Tetragonal YSc2BN4 from first principles

This crystal was built from YSc2GaN4 (I4/mmm; itself made from YSc3N4 by substitution) by replacing Ga by B.

We optimised the atoms and lattice with plane-wave r2SCAN in our DFT code, keeping the symmetry. For comparison we relaxed it with PBEsol (our DFT code) and the machine-learned potential PET-OMAD-S.

Computing times, on virtual CPUs of a shared Intel Xeon (Granite Rapids) server
Method | k-points | One run
r2SCAN (our DFT code) | 11×11×11 | 81 s on 1 CPU
r2SCAN (VASP) | 11×11×11 | not given
PBEsol (our DFT code) | 11×11×11 | 42 s on 1 CPU
r2SCAN+SOC (our DFT code) | 11×11×11 | 7.5 min on 1 CPU
PET-OMAD-S | n/a | under 1 s on 1 CPU
One run is the wall time to compute the 8-atom cell from scratch, at fixed geometry with those k-points, plus any analysis of its bands, orbitals and charges, which differs between methods.

A machine-learned potential finds that this structure, once disturbed, distorts and gains at least 452 meV per atom. The density of states is a broadened average over interpolated bands, and can be 20% or more from the value at the Fermi level itself.

Band gap (eV): r2SCAN gives 0.08, PBEsol gives 0.00
Formation energy (eV/atom): r2SCAN gives −1.138, PBEsol gives −1.073, PET-OMAD-S gives −1.104
Volume per atom (Å³): r2SCAN gives 11.57, PBEsol gives 11.27, PET-OMAD-S gives 11.27
Bulk modulus (GPa): PBEsol gives 169, PET-OMAD-S gives 159
Density of states at E_F (states/eV per atom): PBEsol gives 0.03
Shear modulus (GPa): PBEsol gives 95, PET-OMAD-S gives 76
Debye temperature from elasticity (K): PBEsol gives 677, PET-OMAD-S gives 609
Highest phonon at Γ (cm⁻¹): PBEsol gives 901, PET-OMAD-S gives 877

The r2SCAN gap is so narrow that the bands may be crossed or inverted.

At 0 K, PBEsol finds it unstable, with imaginary vibration at the zone centre (down to 509i cm⁻¹).

The crystal is tetragonal (I4/mmm). Its primitive cell in POSCAR format:
YSc2BN4
1.0
-2.4021 2.4021 4.01
2.4021 -2.4021 4.01
2.4021 2.4021 -4.01
N Sc B Y
4 2 1 1
Direct
0 0.5 0.5
0.3105 0.3105 0
0.5 0 0.5
0.6895 0.6895 0
0.25 0.75 0.5
0.75 0.25 0.5
0.5 0.5 0
0 0 0